LuGeTe (P4/nmm)

This crystal was built from ScGeTe (P4/nmm) by replacing Sc by Lu.

How was it computed?
We optimised the atoms and lattice with plane-wave PBEsol in our DFT code, keeping the symmetry. For comparison we relaxed it with the machine-learned potential PET-MAD-S 1.6.

Computing times, on virtual CPUs of a shared Intel Xeon server
Method | k-points | One run
PBEsol (our DFT code) | 10×10×5 | 82 s on 1 CPU
r2SCAN (VASP) | 10×10×5 | not given
HSE06 (our DFT code) | 6×6×3 | 96 s on 2 CPUs
PET-MAD-S 1.6 | n/a | under 1 s on 1 CPU
One run is the wall time to compute the 6-atom cell from scratch, at fixed geometry with those k-points, plus any analysis of its bands, orbitals and charges, which differs between methods.

The plasma energy is the unscreened one, from the bands' slopes on the Fermi surface, which was sampled on a fine grid of its own, and not on the k-mesh. It is not the plasmon's energy, which is shifted by transitions between bands. Among metals that have been measured, Drude fits to optical data mostly come within 10% of such values for simple and noble metals. They are up to about 40% lower for transition metals and their compounds, and lower still for strongly correlated ones. The mean over directions is a root mean square, and can be far from the value in any one direction: here the values in the basal plane and along c differ by a factor of up to 1.7. The resistivity is only the part that phonons cause in a perfect, ordered crystal, by the Boltzmann equation with harmonic phonons and no thermal expansion. In tests, half of 74 compounds measured 1.1 to 2 times r2SCAN's value, or 1.2 to 2.1 times PBEsol's, in part from their defects. A quarter measured more, carbides often several times as much, and a few about a third less than was computed. The mean over directions is the inverse of the mean conductivity, and is near a polycrystal's value.

Where are the atoms?
The crystal is tetragonal (P4/nmm). Its primitive cell in extended XYZ format, in Å:
6
Lattice="3.9232 0 0 0 3.9232 0 0 0 8.9472" pbc="T T T"
Lu 1.962 0 2.303
Lu 0 1.962 6.644
Ge 0 0 0
Ge 1.962 1.962 0
Te 1.962 0 5.586
Te 0 1.962 3.361

What does the calculation predict?
Method | Formation energy (eV/atom) | Volume per atom (Å³) | Resistivity from phonons at 300 K (mean over directions), in μΩ cm | Drude plasma energy (mean over directions), in eV
PBEsol | −0.880 | 22.95 | 31.6 | 5.45
PET-MAD-S 1.6 | −0.955 | 23.89 | n/a | n/a

It has no band gap in PBEsol, and the states at the Fermi level are mainly Ge p, Lu d and Te p.

What is known of its stability?
At 0 K, PBEsol finds no imaginary vibration in a supercell of 192 atoms.